Relaxed structures: SrV2O5

In SrV2O5, one V atom in 8 was replaced by Cr or Fe. All runs used one cell of 32 atoms, in which the atoms and the lattice relaxed.

SrV2O5 (Pmmn), spin-polarized, relaxed in r2SCAN:
{"group": "Pmmn", "origin": 2, "cell": {"a": 3.706, "b": 11.195, "c": 5.124}, "sites": [["O", "2b", 0.25, 0.75, 0.5462], ["O", "4e", 0.25, 0.0736, 0.4858], ["O", "4e", 0.25, 0.6166, 0.0751], ["Sr", "2a", 0.25, 0.25, 0.1317], ["V", "4e", 0.25, 0.5955, 0.3933]]}

SrV2O5 (started in Pmmn), spin-polarized, relaxed in r2SCAN+rVV10:
{"group": "P2_1/m", "cell": {"a": 4.992, "b": 3.708, "c": 11.173, "beta": 90.01}, "sites": [["O", "2e", 0.0592, 0.75, 0.1135], ["O", "2e", 0.0593, 0.75, 0.3865], ["O", "2e", 0.4651, 0.25, 0.75], ["O", "2e", 0.4908, 0.75, 0.5739], ["O", "2e", 0.491, 0.75, 0.9262], ["Sr", "2e", 0.1349, 0.75, 0.75], ["V", "2e", 0.3865, 0.75, 0.0942], ["V", "2e", 0.3866, 0.75, 0.4058]]}

Cr substituting for V in SrV2O5 (Pmmn), 1 in 8, spin-polarized, relaxed in r2SCAN:
32
Lattice="3.7366 -0.011 -5.0986 3.7366 0.011 5.0986 -3.7366 -11.0997 -0.0241" pbc="T T T"
Sr 1.868 -5.561 -4.455
V 1.868 -9.395 -3.124
Cr 1.868 -1.715 -3.012
O 1.868 -7.51 -2.624
O 1.868 -3.548 -2.553
O -0.001 -9.154 -2.511
O 3.77 -1.959 -2.539
O 1.868 -0.037 -2.28
O 5.605 -0.016 -2.329
V 0.004 -7.272 -2.022
V 3.744 -3.821 -2.022
Sr 3.764 -0.041 -0.644
O 0.004 -7.036 -0.392
O 3.733 -7.036 -0.392
O -0.016 -4.056 -0.393
O 3.752 -4.056 -0.393
O -1.868 -9.61 0.344
O 1.868 -1.507 0.318
O 1.868 -9.605 0.375
O 5.605 -1.454 0.423
Sr 1.868 -5.541 0.654
V 1.868 -9.381 2.003
V 1.868 -1.725 1.953
O -0.016 -5.532 2.288
O 3.753 -5.532 2.288
O 1.868 -7.493 2.48
O 1.868 -3.61 2.466
O 0.001 -9.143 2.588
O 3.703 -1.948 2.56
V -0.004 -7.262 3.077
V 3.73 -3.81 3.077
Sr 3.709 -0.03 4.454

Cr substituting for V in SrV2O5 (Pmmn), 1 in 8, spin-polarized, relaxed in PBEsol (doubtful: it relaxed to a cell whose proportions differ from the given one's by over 8%):
32
Lattice="3.701 -0.0051 -5.0328 3.701 0.0051 5.0328 -3.701 -11.1137 -0.011" pbc="T T T"
Sr 1.851 -5.573 -4.393
V 1.851 -9.407 -3.076
Cr 1.851 -1.713 -2.971
O 1.851 -7.522 -2.573
O 0.003 -9.145 -2.487
O 1.851 -3.56 -2.494
O 3.734 -1.973 -2.492
O 1.851 -0.01 -2.282
O 5.552 -0.014 -2.341
V 0.003 -7.272 -1.989
V 3.702 -3.831 -1.991
Sr 3.729 -0.036 -0.633
O 0.003 -7.037 -0.352
O 3.698 -7.037 -0.352
O -0.014 -4.08 -0.359
O 3.715 -4.08 -0.359
O -1.851 -9.627 0.322
O 1.851 -9.612 0.345
O 1.851 -1.507 0.296
O 5.552 -1.422 0.388
Sr 1.851 -5.558 0.646
V 1.851 -1.729 1.934
V 1.851 -9.403 1.981
O -0.01 -5.543 2.294
O 3.711 -5.543 2.294
O 1.851 -3.614 2.445
O -0.003 -9.14 2.546
O 1.851 -7.517 2.472
O 3.668 -1.967 2.54
V -0.003 -7.266 3.044
V 3.7 -3.826 3.042
Sr 3.673 -0.031 4.399

Cr substituting for V in SrV2O5 (Pmmn), 1 in 8, spin-polarized, relaxed in r2SCAN+rVV10:
32
Lattice="3.7399 -0.009 -4.96 3.7399 0.009 4.96 -3.7399 -11.0844 -0.0193" pbc="T T T"
Sr 1.87 -5.547 -4.316
V 1.87 -9.366 -3.071
Cr 1.87 -1.725 -2.959
O 0 -9.143 -2.465
O 1.87 -7.496 -2.523
O 1.87 -3.546 -2.462
O 3.772 -1.953 -2.497
O 1.87 -0.032 -2.272
O 5.61 -0.016 -2.325
V 0.004 -7.276 -1.931
V 3.746 -3.8 -1.932
Sr 3.768 -0.04 -0.642
O 0.002 -7.059 -0.298
O 3.738 -7.059 -0.298
O -0.012 -4.015 -0.3
O 3.752 -4.015 -0.3
O 1.87 -1.543 0.227
O -1.87 -9.563 0.256
O 1.87 -9.563 0.291
O 5.61 -1.487 0.333
Sr 1.87 -5.535 0.652
V 1.87 -9.356 1.921
V 1.87 -1.74 1.866
O -0.015 -5.525 2.285
O 3.755 -5.525 2.285
O 1.87 -7.482 2.442
O 1.87 -3.608 2.43
O 0 -9.134 2.495
O 3.708 -1.944 2.463
V -0.004 -7.267 3.029
V 3.734 -3.791 3.028
Sr 3.712 -0.031 4.318

Cr substituting for V in SrV2O5 (Pmmn), 1 in 8, spin-polarized, relaxed in HSE06:
32
Lattice="3.7215 -0.0135 -5.2113 3.7215 0.0135 5.2113 -3.7215 -11.0834 -0.0301" pbc="T T T"
Sr 1.861 -5.554 -4.567
V 1.861 -9.394 -3.158
Cr 1.861 -1.704 -3.051
O 1.861 -7.503 -2.713
O 1.861 -3.538 -2.651
O 3.755 -1.954 -2.574
O -0.003 -9.145 -2.536
O 1.861 -0.05 -2.276
O 5.582 -0.018 -2.315
V 0.004 -7.252 -2.104
V 3.735 -3.827 -2.103
Sr 3.747 -0.045 -0.648
O 0.004 -6.993 -0.494
O 3.717 -6.993 -0.494
O -0.023 -4.078 -0.492
O 3.744 -4.078 -0.492
O -1.861 -9.63 0.443
O 1.861 -1.463 0.413
O 1.861 -9.626 0.471
O 5.582 -1.429 0.522
Sr 1.861 -5.527 0.658
V 1.861 -1.705 2.029
V 1.861 -9.376 2.078
O -0.018 -5.524 2.28
O 3.739 -5.524 2.28
O 1.861 -7.483 2.499
O 1.861 -3.6 2.479
O 3.688 -1.94 2.637
O 0.003 -9.131 2.675
V -0.004 -7.239 3.108
V 3.708 -3.813 3.109
Sr 3.696 -0.032 4.564

Fe substituting for V in SrV2O5 (Pmmn), 1 in 8, spin-polarized, relaxed in r2SCAN:
32
Lattice="3.6961 -0.0049 -5.1174 3.6961 0.0049 5.1174 -3.6961 -11.229 -0.0107" pbc="T T T"
Sr 1.848 -5.604 -4.447
V 1.848 -9.488 -3.12
Fe 1.848 -1.676 -3.125
O 1.848 -7.578 -2.643
O 1.848 -3.706 -2.575
O 0.004 -9.225 -2.519
O 1.848 -11.202 -2.395
O 3.739 -2.02 -2.443
O -1.848 -11.152 -2.345
V 0.002 -7.344 -2.015
V 3.677 -3.881 -2.03
Sr 3.724 -0.069 -0.651
O 0.001 -7.107 -0.385
O 3.695 -7.107 -0.385
O 0.012 -4.151 -0.412
O 3.684 -4.151 -0.412
O 5.544 -1.439 0.243
O -1.848 -9.722 0.377
O 1.848 -9.695 0.394
O 1.848 -1.517 0.411
Sr 1.848 -5.62 0.666
V 1.848 -9.479 2.021
V 1.848 -1.757 2.042
O 0.007 -5.6 2.326
O 3.689 -5.6 2.326
O 1.848 -7.576 2.494
O 1.848 -3.685 2.503
O -0.004 -9.22 2.598
O 3.653 -2.015 2.674
V -0.002 -7.339 3.102
V 3.716 -3.877 3.087
Sr 3.668 -0.064 4.467

Fe substituting for V in SrV2O5 (Pmmn), 1 in 8, spin-polarized, relaxed in PBEsol (doubtful: it relaxed to a cell whose proportions differ from the given one's by over 8%):
32
Lattice="3.6763 0.0006 -5.049 3.6763 -0.0006 5.049 -3.6763 -11.2097 0.0014" pbc="T T T"
Sr 1.838 -5.591 -4.383
V 1.838 -9.472 -3.073
Fe 1.838 -1.673 -3.109
O 1.838 -7.569 -2.582
O 0.001 -9.191 -2.49
O 1.838 -3.703 -2.527
O 1.838 -11.189 -2.374
O 3.729 -2.01 -2.403
O -1.838 -11.127 -2.344
V 0 -7.316 -1.986
V 3.655 -3.871 -1.999
Sr 3.701 -0.073 -0.638
O 0.014 -4.148 -0.376
O 3.663 -4.148 -0.376
O 0.001 -7.087 -0.349
O 3.676 -7.087 -0.349
O 5.514 -1.437 0.194
O -1.838 -9.711 0.35
O 1.838 -9.697 0.372
O 1.838 -1.506 0.416
Sr 1.838 -5.612 0.654
V 1.838 -9.48 2.007
V 1.838 -1.747 2.049
O 0.011 -5.596 2.323
O 3.665 -5.596 2.323
O 1.838 -7.576 2.488
O 1.838 -3.678 2.471
O -0.001 -9.191 2.559
O 3.623 -2.011 2.646
V 3.697 -3.871 3.05
V 0 -7.317 3.063
Sr 3.652 -0.074 4.411

Fe substituting for V in SrV2O5 (Pmmn), 1 in 8, spin-polarized, relaxed in r2SCAN+rVV10:
32
Lattice="3.7029 -0.0032 -4.9702 3.7029 0.0032 4.9702 -3.7029 -11.2015 -0.0067" pbc="T T T"
Sr 1.851 -5.591 -4.297
V 1.851 -9.446 -3.067
Fe 1.851 -1.694 -3.08
O 0.003 -9.205 -2.469
O 1.851 -7.554 -2.531
O 1.851 -3.704 -2.451
O 1.851 -11.175 -2.389
O 3.741 -2.016 -2.407
O -1.851 -11.131 -2.34
V 0 -7.342 -1.917
V 3.684 -3.856 -1.931
Sr 3.727 -0.06 -0.657
O -0.002 -7.123 -0.284
O 3.705 -7.123 -0.285
O 0.009 -4.099 -0.308
O 3.694 -4.099 -0.308
O 5.554 -1.477 0.14
O -1.851 -9.65 0.277
O 1.851 -9.637 0.291
O 1.851 -1.554 0.319
Sr 1.851 -5.605 0.666
V 1.851 -9.443 1.923
V 1.851 -1.769 1.954
O 0.009 -5.584 2.324
O 3.694 -5.584 2.324
O -0.003 -9.202 2.501
O 1.851 -7.555 2.451
O 1.851 -3.681 2.473
O 3.665 -2.013 2.563
V 3.722 -3.853 3.039
V 0 -7.339 3.053
Sr 3.678 -0.056 4.314
